Relaxed structures: CaCd3

One point defect at a time was put into CaCd3: Cd vacancy; Ca interstitial; Cd interstitial. The perfect cell has 32 atoms. Its lattice was held, and the atoms relaxed.

CaCd3 (Pm-3m), relaxed in r2SCAN (VASP):
{"group": "Pm-3m", "cell": {"a": 4.614}, "sites": [["Ca", "1a", 0, 0, 0], ["Cd", "3c", 0, 0.5, 0.5]]}

A neutral Cd vacancy in CaCd3 (Pm-3m), 32-atom cell, relaxed in r2SCAN (VASP):
{"group": "P4/mmm", "cell": {"a": 9.228, "c": 9.228}, "sites": [["Ca", "4j", 0.2352, 0.2352, 0], ["Ca", "4k", 0.2516, 0.2516, 0.5], ["Cd", "1b", 0, 0, 0.5], ["Cd", "1c", 0.5, 0.5, 0], ["Cd", "1d", 0.5, 0.5, 0.5], ["Cd", "2e", 0, 0.5, 0.5], ["Cd", "2f", 0, 0.5, 0], ["Cd", "8s", 0, 0.2732, 0.2594], ["Cd", "8t", 0.2595, 0.5, 0.2428]]}

A neutral Cd vacancy in CaCd3 (Pm-3m), 32-atom cell, relaxed in PBEsol (VASP):
{"group": "P4/mmm", "cell": {"a": 9.113, "c": 9.113}, "sites": [["Ca", "4j", 0.2341, 0.2341, 0], ["Ca", "4k", 0.2539, 0.2539, 0.5], ["Cd", "1b", 0, 0, 0.5], ["Cd", "1c", 0.5, 0.5, 0], ["Cd", "1d", 0.5, 0.5, 0.5], ["Cd", "2e", 0, 0.5, 0.5], ["Cd", "2f", 0, 0.5, 0], ["Cd", "8s", 0, 0.263, 0.2616], ["Cd", "8t", 0.2547, 0.5, 0.2411]]}

A neutral Ca interstitial in CaCd3 (Pm-3m), 32-atom cell, relaxed in r2SCAN (VASP):
{"group": "Pm-3m", "cell": {"a": 9.228}, "sites": [["Ca", "1a", 0, 0, 0], ["Ca", "8g", 0.2389, 0.2389, 0.2389], ["Cd", "6e", 0, 0, 0.3401], ["Cd", "6f", 0.2645, 0.5, 0.5], ["Cd", "12h", 0, 0.2799, 0.5]]}

A neutral Ca interstitial in CaCd3 (Pm-3m), 32-atom cell, relaxed in PBEsol (VASP):
{"group": "Pm-3m", "cell": {"a": 9.113}, "sites": [["Ca", "1a", 0, 0, 0], ["Ca", "8g", 0.2392, 0.2392, 0.2392], ["Cd", "6e", 0, 0, 0.3384], ["Cd", "6f", 0.2639, 0.5, 0.5], ["Cd", "12h", 0, 0.279, 0.5]]}

A neutral Cd interstitial in CaCd3 (Pm-3m), 32-atom cell, relaxed in r2SCAN (VASP):
{"group": "Pm-3m", "cell": {"a": 9.228}, "sites": [["Ca", "8g", 0.2365, 0.2365, 0.2365], ["Cd", "1a", 0, 0, 0], ["Cd", "6e", 0, 0, 0.3338], ["Cd", "6f", 0.2641, 0.5, 0.5], ["Cd", "12h", 0, 0.279, 0.5]]}

A neutral Cd interstitial in CaCd3 (Pm-3m), 32-atom cell, relaxed in PBEsol (VASP):
{"group": "Pm-3m", "cell": {"a": 9.113}, "sites": [["Ca", "8g", 0.2372, 0.2372, 0.2372], ["Cd", "1a", 0, 0, 0], ["Cd", "6e", 0, 0, 0.331], ["Cd", "6f", 0.2633, 0.5, 0.5], ["Cd", "12h", 0, 0.2777, 0.5]]}
